Computed properties of Y3Au2Ag (P4/mmm)

The starting structure is a calculated one from the Alexandria database (agm003436459).

Our DFT code relaxed the cell in r2SCAN, with our DFT code's soft PAW datasets, plane waves to 500 eV, Gaussian smearing of 0.1 eV. A copy was also relaxed with PBEsol (our DFT code).

Computing times, on virtual CPUs of a shared AMD EPYC server
Method | k-points | One run
r2SCAN (our DFT code) | 11×11×4 | 46 s on 1 CPU
PBEsol (our DFT code) | 11×11×4 | 24 s on 1 CPU
MS-PBEl (VASP) | 11×11×4 | not given
r2SCAN+D3(BJ)+SOC (our DFT code) | 11×11×4 | 46 s on 2 CPUs
HSE06 (our DFT code) | 9×9×3 | 34 s on 4 CPUs
HISS+SOC (our DFT code) | 9×9×3 | 93 s on 16 CPUs
One run is the wall time to compute the 6-atom cell from scratch, at fixed geometry with those k-points, plus any analysis of its bands, orbitals and charges, which differs between methods.

The plasma energy is the unscreened one, from the bands' slopes on the Fermi surface, which was sampled on a fine grid of its own, and not on the k-mesh. It is not the plasmon's energy, which is shifted by transitions between bands. Among metals that have been measured, Drude fits to optical data mostly come within 10% of such values for simple and noble metals. They are up to about 40% lower for transition metals and their compounds, and lower still for strongly correlated ones. The mean over directions is a root mean square. Spin-orbit coupling can matter with Au: in tests on metals with 5d elements, it lowered the plasma energy by 5% typically and 17% at most. The resistivity is only the part that phonons cause in a perfect, ordered crystal, by the Boltzmann equation with harmonic phonons and no thermal expansion. In tests, half of 74 compounds measured 1.1 to 2 times r2SCAN's value, or 1.2 to 2.1 times PBEsol's, in part from their defects. A quarter measured more, carbides often several times as much, and a few about a third less than was computed. Spin-orbit coupling is left out, and can matter with Au: in tests with Ta, W, Re, Ir and Pt, leaving it out put the resistivity 4 to 36% low. The mean over directions is the inverse of the mean conductivity, and is near a polycrystal's value.

Method | Formation energy (eV/atom) | Volume per atom (Å³) | Resistivity from phonons at 300 K (mean over directions), in μΩ cm | Drude plasma energy (mean over directions), in eV
r2SCAN | −0.742 | 23.29 | 25.6 | 5.14
PBEsol | −0.697 | 22.58 | 26.3 | 5.02

It has no band gap in r2SCAN. It has none in HSE06 or HISS+SOC either.

At 0 K, r2SCAN finds no imaginary vibration in a supercell of 192 atoms.

The crystal is tetragonal (P4/mmm). Its primitive cell in JSON:
{"lattice_angstrom": [[3.6008, 0.0, 0.0], [0.0, 3.6008, 0.0], [0.0, 0.0, 10.7781]], "species": ["Y", "Y", "Y", "Ag", "Au", "Au"], "fractional": [[0.0, 0.0, 0.0], [0.0, 0.0, 0.3287], [0.0, 0.0, 0.6713], [0.5, 0.5, 0.5], [0.5, 0.5, 0.1677], [0.5, 0.5, 0.8323]]}